Relaxed structures: Ta6MoW4Co

In Ta6MoW4Co, every Co atom was replaced by Ni, Cu or Ru. Each began in the structure of Ta6MoW4Co, and the atoms and the lattice relaxed within its symmetry.

Ta6MoW4Co (Imm2), relaxed in BEEF-vdW (VASP):
{"group": "Imm2", "cell": {"a": 4.56, "b": 6.436, "c": 13.652}, "sites": [["Co", "2a", 0, 0, 0.5004], ["Mo", "2a", 0, 0, 0.1662], ["Ta", "4d", 0, 0.2488, 0.3339], ["Ta", "4d", 0, 0.2501, 0.6657], ["Ta", "4d", 0, 0.2514, 0.0003], ["W", "2a", 0, 0, 0.8336], ["W", "2b", 0, 0.5, 0.1658], ["W", "2b", 0, 0.5, 0.4993], ["W", "2b", 0, 0.5, 0.8349]]}

Ta6MoW4Co (Imm2), relaxed in r2SCAN+rVV10 (our DFT code):
{"group": "Imm2", "cell": {"a": 4.516, "b": 6.376, "c": 13.532}, "sites": [["Co", "2a", 0, 0, 0.5003], ["Mo", "2a", 0, 0, 0.1663], ["Ta", "4d", 0, 0.2488, 0.3339], ["Ta", "4d", 0, 0.25, 0.6657], ["Ta", "4d", 0, 0.2515, 0.0003], ["W", "2a", 0, 0, 0.8335], ["W", "2b", 0, 0.5, 0.1652], ["W", "2b", 0, 0.5, 0.4994], ["W", "2b", 0, 0.5, 0.8354]]}

Ta6MoW4Co (Imm2), relaxed in HSE06 (our DFT code):
{"group": "Imm2", "cell": {"a": 4.522, "b": 6.387, "c": 13.578}, "sites": [["Co", "2a", 0, 0, 0.5003], ["Mo", "2a", 0, 0, 0.1662], ["Ta", "4d", 0, 0.249, 0.3335], ["Ta", "4d", 0, 0.2506, 0.0005], ["Ta", "4d", 0, 0.2507, 0.666], ["W", "2a", 0, 0, 0.8335], ["W", "2b", 0, 0.5, 0.165], ["W", "2b", 0, 0.5, 0.4993], ["W", "2b", 0, 0.5, 0.8357]]}

Ta6MoW4Ni (Imm2), relaxed in PBEsol (our DFT code):
{"group": "Imm2", "cell": {"a": 4.506, "b": 6.364, "c": 13.515}, "sites": [["Mo", "2a", 0, 0, 0.1667], ["Ni", "2a", 0, 0, 0.5004], ["Ta", "4d", 0, 0.2487, 0.0003], ["Ta", "4d", 0, 0.2499, 0.3335], ["Ta", "4d", 0, 0.2511, 0.6662], ["W", "2a", 0, 0, 0.8332], ["W", "2b", 0, 0.5, 0.1643], ["W", "2b", 0, 0.5, 0.4994], ["W", "2b", 0, 0.5, 0.8361]]}

Ta6MoW4Ni (Imm2), relaxed in BEEF-vdW (VASP):
{"group": "Imm2", "cell": {"a": 4.561, "b": 6.442, "c": 13.689}, "sites": [["Mo", "2a", 0, 0, 0.1665], ["Ni", "2a", 0, 0, 0.5004], ["Ta", "4d", 0, 0.2486, 0.0003], ["Ta", "4d", 0, 0.25, 0.3333], ["Ta", "4d", 0, 0.2512, 0.6663], ["W", "2a", 0, 0, 0.8334], ["W", "2b", 0, 0.5, 0.1647], ["W", "2b", 0, 0.5, 0.4993], ["W", "2b", 0, 0.5, 0.8358]]}

Ta6MoW4Ni (Imm2), relaxed in HSE06 (our DFT code):
{"group": "Imm2", "cell": {"a": 4.532, "b": 6.391, "c": 13.586}, "sites": [["Mo", "2a", 0, 0, 0.1667], ["Ni", "2a", 0, 0, 0.5005], ["Ta", "4d", 0, 0.2461, 0.0005], ["Ta", "4d", 0, 0.2511, 0.3321], ["Ta", "4d", 0, 0.2528, 0.6673], ["W", "2a", 0, 0, 0.8332], ["W", "2b", 0, 0.5, 0.1638], ["W", "2b", 0, 0.5, 0.4993], ["W", "2b", 0, 0.5, 0.8368]]}

Ta6MoW4Cu (Imm2), relaxed in PBEsol (our DFT code):
{"group": "Imm2", "cell": {"a": 4.501, "b": 6.386, "c": 13.569}, "sites": [["Cu", "2a", 0, 0, 0.5003], ["Mo", "2a", 0, 0, 0.1667], ["Ta", "4d", 0, 0.2462, 0.0003], ["Ta", "4d", 0, 0.2501, 0.333], ["Ta", "4d", 0, 0.2513, 0.6666], ["W", "2a", 0, 0, 0.8332], ["W", "2b", 0, 0.5, 0.1634], ["W", "2b", 0, 0.5, 0.4994], ["W", "2b", 0, 0.5, 0.837]]}

Ta6MoW4Cu (Imm2), relaxed in BEEF-vdW (VASP):
{"group": "Imm2", "cell": {"a": 4.56, "b": 6.462, "c": 13.745}, "sites": [["Cu", "2a", 0, 0, 0.5003], ["Mo", "2a", 0, 0, 0.1665], ["Ta", "4d", 0, 0.2461, 0.0004], ["Ta", "4d", 0, 0.2501, 0.3328], ["Ta", "4d", 0, 0.2514, 0.6668], ["W", "2a", 0, 0, 0.8333], ["W", "2b", 0, 0.5, 0.1639], ["W", "2b", 0, 0.5, 0.4993], ["W", "2b", 0, 0.5, 0.8367]]}

Ta6MoW4Cu (Imm2), relaxed in HSE06 (our DFT code):
{"group": "Imm2", "cell": {"a": 4.516, "b": 6.42, "c": 13.675}, "sites": [["Cu", "2a", 0, 0, 0.5004], ["Mo", "2a", 0, 0, 0.1664], ["Ta", "4d", 0, 0.2441, 0.0006], ["Ta", "4d", 0, 0.2507, 0.3322], ["Ta", "4d", 0, 0.2523, 0.6672], ["W", "2a", 0, 0, 0.8335], ["W", "2b", 0, 0.5, 0.1632], ["W", "2b", 0, 0.5, 0.4993], ["W", "2b", 0, 0.5, 0.8373]]}

Ta6MoW4Ru (Imm2), relaxed in PBEsol (our DFT code):
{"group": "Imm2", "cell": {"a": 4.516, "b": 6.395, "c": 13.544}, "sites": [["Mo", "2a", 0, 0, 0.1663], ["Ru", "2a", 0, 0, 0.5002], ["Ta", "4d", 0, 0.2492, 0.3335], ["Ta", "4d", 0, 0.2503, 0.0003], ["Ta", "4d", 0, 0.2504, 0.6662], ["W", "2a", 0, 0, 0.8335], ["W", "2b", 0, 0.5, 0.1665], ["W", "2b", 0, 0.5, 0.4995], ["W", "2b", 0, 0.5, 0.834]]}

Ta6MoW4Ru (Imm2), relaxed in BEEF-vdW (VASP):
{"group": "Imm2", "cell": {"a": 4.573, "b": 6.47, "c": 13.701}, "sites": [["Mo", "2a", 0, 0, 0.1662], ["Ru", "2a", 0, 0, 0.5002], ["Ta", "4d", 0, 0.2492, 0.3335], ["Ta", "4d", 0, 0.2502, 0.0003], ["Ta", "4d", 0, 0.2505, 0.6662], ["W", "2a", 0, 0, 0.8336], ["W", "2b", 0, 0.5, 0.1668], ["W", "2b", 0, 0.5, 0.4994], ["W", "2b", 0, 0.5, 0.8339]]}

Ta6MoW4Ru (Imm2), relaxed in r2SCAN+rVV10 (our DFT code):
{"group": "Imm2", "cell": {"a": 4.532, "b": 6.412, "c": 13.578}, "sites": [["Mo", "2a", 0, 0, 0.1662], ["Ru", "2a", 0, 0, 0.5002], ["Ta", "4d", 0, 0.2491, 0.3336], ["Ta", "4d", 0, 0.2503, 0.6661], ["Ta", "4d", 0, 0.2505, 0.0003], ["W", "2a", 0, 0, 0.8336], ["W", "2b", 0, 0.5, 0.1667], ["W", "2b", 0, 0.5, 0.4994], ["W", "2b", 0, 0.5, 0.834]]}

Ta6MoW4Ru (Imm2), relaxed in HSE06 (our DFT code):
{"group": "Imm2", "cell": {"a": 4.542, "b": 6.422, "c": 13.582}, "sites": [["Mo", "2a", 0, 0, 0.1661], ["Ru", "2a", 0, 0, 0.5002], ["Ta", "4d", 0, 0.2486, 0.3336], ["Ta", "4d", 0, 0.2504, 0.6659], ["Ta", "4d", 0, 0.2507, 0.0004], ["W", "2a", 0, 0, 0.8337], ["W", "2b", 0, 0.5, 0.167], ["W", "2b", 0, 0.5, 0.4993], ["W", "2b", 0, 0.5, 0.8339]]}
